Relaxed structures: K6Cl5Br

Films of K6Cl5Br with (110) faces were cut to different thicknesses. Each has the bulk's composition, and bare surfaces. Indices refer to the conventional cell of the ordered crystal (P2/m). On the cubic axes of the simpler crystal in which Cl and Br aren't told apart, (110) is of the type {211}. The in-plane lattice was held at the bulk's, and all atoms relaxed.

The (110) surface of K6Cl5Br (P2/m), 3.9 Å film, relaxed in PBE (GPAW):
12
Lattice="11.1017 0 0 -0.0008 9.0644 0 0 0 15.6751" pbc="T T F"
Cl 1.249 0.007 6.208
Cl 1.246 4.523 6.206
K 4.073 0.076 6.318
K 4.069 4.453 6.321
K 0 2.264 7.838
Cl 5.551 2.264 7.838
K 0 6.797 7.838
Br 5.55 6.797 7.838
K 7.032 0.076 9.355
K 7.029 4.453 9.357
Cl 9.855 0.006 9.469
Cl 9.852 4.522 9.467

The (110) surface of K6Cl5Br (P2/m), 7.9 Å film, relaxed in PBE (GPAW):
24
Lattice="11.1017 0 0 -0.0008 9.0644 0 0 0 19.6169" pbc="T T F"
Cl 1.51 0.02 6.671
K 7.232 4.447 6.739
Cl 1.554 4.505 6.708
K 7.286 0.081 6.795
Br 5.633 6.801 7.813
Cl 5.694 2.261 7.936
K 0.163 6.793 7.929
K 0.149 2.264 7.986
K 3.544 0.053 8.891
K 3.578 4.477 8.932
Cl 9.2 0 9.042
Cl 9.18 4.526 8.98
Cl 1.921 2.268 10.637
Cl 1.902 6.794 10.575
K 7.523 2.316 10.685
K 7.558 6.741 10.725
K 10.952 4.53 11.631
K 10.939 0 11.687
Cl 5.408 4.533 11.681
Br 5.468 9.057 11.804
K 3.816 6.712 12.822
K 3.869 2.347 12.878
Cl 9.548 2.288 12.909
Cl 9.592 6.773 12.946

The (110) surface of K6Cl5Br (P2/m), 11.8 Å film, relaxed in PBE (GPAW):
36
Lattice="11.1017 0 0 -0.0008 9.0644 0 0 0 23.5587" pbc="T T F"
Cl 1.483 0.013 6.648
K 7.275 4.448 6.707
Cl 1.582 4.51 6.71
K 7.335 0.08 6.785
Br 5.602 6.8 7.684
Cl 5.691 2.265 7.849
K 0.168 6.784 7.923
K 0.148 2.273 7.952
K 3.516 0.049 8.9
K 3.571 4.485 8.99
Cl 9.187 4.525 9.024
Cl 9.21 0.001 9.098
K 7.414 2.317 10.527
K 7.417 6.743 10.505
Cl 1.843 6.786 10.542
Cl 1.841 2.272 10.561
K 0 4.529 11.779
Cl 5.551 4.529 11.779
K 0 9.061 11.779
Br 5.55 9.061 11.779
Cl 9.259 2.272 13.017
K 3.688 6.74 13.032
Cl 9.261 6.786 12.997
K 3.685 2.315 13.053
Cl 1.915 4.533 14.535
Cl 1.892 9.057 14.46
K 7.531 4.573 14.569
K 7.585 9.009 14.659
K 10.934 2.274 15.636
K 10.953 6.785 15.607
Cl 5.411 6.793 15.71
Br 5.5 2.258 15.874
Cl 9.519 4.547 16.848
K 3.766 8.978 16.773
K 3.827 4.61 16.852
Cl 9.618 9.044 16.911
